Relaxed structures: La2YLuO6

In La2YLuO6, every Y atom was replaced by Al or Sc. Each began in the structure of La2YLuO6, and the atoms and the lattice relaxed within its symmetry.

La2AlLuO6 (Pm), relaxed in PBE (VASP):
{"group": "Pm", "cell": {"a": 5.863, "b": 3.857, "c": 7.962, "beta": 110.78}, "sites": [["Al", "1a", 0.7693, 0, 0.6695], ["La", "1a", 0.1917, 0, 0.17], ["La", "1b", 0.2994, 0.5, 0.7924], ["Lu", "1b", 0.7309, 0.5, 0.3447], ["O", "1a", 0.0689, 0, 0.8556], ["O", "1a", 0.5167, 0, 0.7439], ["O", "1a", 0.6242, 0, 0.4084], ["O", "1b", 0.0395, 0.5, 0.2757], ["O", "1b", 0.4146, 0.5, 0.1056], ["O", "1b", 0.8447, 0.5, 0.6341]]}

La2ScLuO6 (Pm), relaxed in PBE (VASP):
{"group": "Pm", "cell": {"a": 6.289, "b": 4.03, "c": 6.855, "beta": 106.25}, "sites": [["La", "1a", 0.2675, 0, 0.2361], ["La", "1b", 0.232, 0.5, 0.7563], ["Lu", "1b", 0.7562, 0.5, 0.3112], ["O", "1a", 0.0573, 0, 0.8925], ["O", "1a", 0.425, 0, 0.6768], ["O", "1a", 0.6797, 0, 0.3666], ["O", "1b", 0.0993, 0.5, 0.343], ["O", "1b", 0.4269, 0.5, 0.1002], ["O", "1b", 0.8116, 0.5, 0.6348], ["Sc", "1a", 0.7445, 0, 0.6825]]}

La2ScLuO6 (Pm), held on the lattice of La2YLuO6, relaxed in PBE (VASP):
{"group": "Pm", "cell": {"a": 5.937, "b": 3.775, "c": 6.643, "beta": 90.76}, "sites": [["La", "1a", 0.2435, 0, 0.6381], ["La", "1b", 0.7509, 0.5, 0.8574], ["Lu", "1b", 0.2518, 0.5, 0.1796], ["O", "1a", 0.3668, 0, 0.3032], ["O", "1a", 0.6726, 0, 0.6331], ["O", "1a", 0.9551, 0, 0.0438], ["O", "1b", 0.0537, 0.5, 0.4708], ["O", "1b", 0.3411, 0.5, 0.8568], ["O", "1b", 0.6403, 0.5, 0.2002], ["Sc", "1a", 0.7241, 0, 0.317]]}
